KBiO2 (R-3m)

KBiO2 was built from LiSbO2 (R-3m; itself made from NiO by substitution) by replacing Sb by Bi, then replacing Li by K.

The geometry is from PBE (Quantum ESPRESSO, 45 Ry cutoff) under symmetry constraints. Single-point runs followed with the hybrid HSE06@PBE (GPAW). Values from the machine-learned potential MACE-MPA-0 follow a separate relaxation.

Computing times, on virtual CPUs of a shared server
Method | k-points | One run
PBE (Quantum ESPRESSO) | 9×9×9 | 1.9 min on 1 CPU
r2SCAN (VASP) | 9×9×9 | not given
HSE06@PBE (GPAW) | 5×5×5 | not given
MACE-MPA-0 | n/a | under 1 s on 1 CPU
One run is the wall time to compute the 4-atom cell from scratch, at fixed geometry with those k-points, plus any analysis of its bands, orbitals and charges, which differs between methods.

A machine-learned potential finds that this structure, once disturbed, distorts and gains at least 25 meV per atom. The HSE06@PBE k-mesh misses a band edge, which was reached by a step of 0.16 eV along the PBE bands. Spin-orbit coupling is left out of the properties listed below, though the crystal holds Bi.

The crystal is trigonal (R-3m). Its primitive cell in JSON:
{"lattice_angstrom": [[1.8106, 3.136, 0.0], [-1.8106, 3.136, 0.0], [0.0, -2.0907, 6.3102]], "species": ["K", "O", "O", "Bi"], "fractional": [[0.0, 0.0, 0.0], [0.7653, 0.7653, 0.296], [0.2347, 0.2347, 0.704], [0.5, 0.5, 0.5]]}

Property | Method and value
Band gap (eV) | PBE gives 0.95, HSE06@PBE gives 1.88
Formation energy (eV/atom) | PBE gives −1.285, MACE-MPA-0 gives −1.466
Volume per atom (Å³) | PBE gives 17.91, MACE-MPA-0 gives 18.22
Bulk modulus (GPa) | MACE-MPA-0 gives 67

In PBE the gap is indirect; the valence edge is mainly O p; the conduction edge is mainly Bi p.

A sample of this composition has been made, with a cell that fits C2/c (Zoche et al., 1998).

At 0 K, MACE-MPA-0 finds it unstable, with imaginary vibration at the zone centre (down to 75i cm⁻¹).